Trigonal AlGa3P3N from first principles

AlGa3P3N was modelled from AlP (F-43m) by replacing 75% of the Al by Ga in an ordered pattern, then replacing 25% of the P by As in an ordered pattern, then replacing As by N.

Quantum ESPRESSO relaxed the cell in PBEsol, with GBRV 1.5 ultrasoft PBEsol pseudopotentials, cutoffs of 50 Ry for the orbitals and 400 Ry for the density, and Gaussian smearing of 0.02 eV. That geometry also served for the hybrid HSEsol (VASP). A copy was also relaxed with the machine-learned potential PET-OMAD-S.

Computing times, on virtual CPUs of a shared server
Method | k-points | One run
PBEsol (Quantum ESPRESSO) | 4×4×4 | 2.9 min on 1 CPU
r2SCAN (GPAW) | 4×4×4 | not given
HSEsol (VASP) | 3×3×3 | not given
PET-OMAD-S | n/a | under 1 s on 1 CPU
One run is the wall time to compute the 8-atom cell from scratch, at fixed geometry with those k-points, plus any analysis of its bands, orbitals and charges, which differs between methods.

The formation energy's elemental references include orthorhombic P.

data_AlGa3P3N
_symmetry_space_group_name_H-M 'R3m'
_symmetry_Int_Tables_number 160
_cell_length_a 7.34
_cell_length_b 7.34
_cell_length_c 9.023
_cell_angle_alpha 90
_cell_angle_beta 90
_cell_angle_gamma 120
loop_
_atom_site_label
_atom_site_fract_x
_atom_site_fract_y
_atom_site_fract_z
Ga1 0.153 0.306 0.3246
Al1 0 0 0.0325
N1 0 0 0.2485
P1 0.5026 0.0052 0.2484

Property | Method and value
Band gap (eV) | PBEsol gives 0.00, HSEsol gives 0.76
Formation energy (eV/atom) | PBEsol gives −0.387, PET-OMAD-S gives −0.402
Volume per atom (Å³) | PBEsol gives 17.54, PET-OMAD-S gives 17.55
Bulk modulus (GPa) | PET-OMAD-S gives 96

It has no band gap in PBEsol. The tight-binding model GFN1-xTB disagrees on the volume per atom, giving 19.79 Å³.

At 0 K, PBEsol in the program VASP finds no imaginary vibration at the zone centre.